Relaxed structures: SbI3

Biaxial strain was applied to SbI3 in the (0001) plane. Positive strain is tensile. The atoms and the rest of the lattice relaxed, so that the only stress is the imposed one.

SbI3 (R-3), -0.5% biaxial strain in the (0001) plane, relaxed in PBE+D3(BJ):
{"group": "R-3", "cell": {"a": 7.356, "c": 20.548}, "sites": [["I", "18f", 0.001, 0.6656, 0.9201], ["Sb", "6c", 0, 0, 0.1672]]}

SbI3 (R-3), +0.5% biaxial strain in the (0001) plane, relaxed in PBE+D3(BJ):
{"group": "R-3", "cell": {"a": 7.43, "c": 20.419}, "sites": [["I", "18f", 0.001, 0.6703, 0.7467], ["Sb", "6c", 0, 0, 0.1672]]}

SbI3 (R-3), +1% biaxial strain in the (0001) plane, other dimensions held, relaxed in PBE+D3(BJ):
{"group": "R-3", "cell": {"a": 7.467, "c": 20.483}, "sites": [["I", "18f", 0.0027, 0.3305, 0.747], ["Sb", "6c", 0, 0, 0.1673]]}
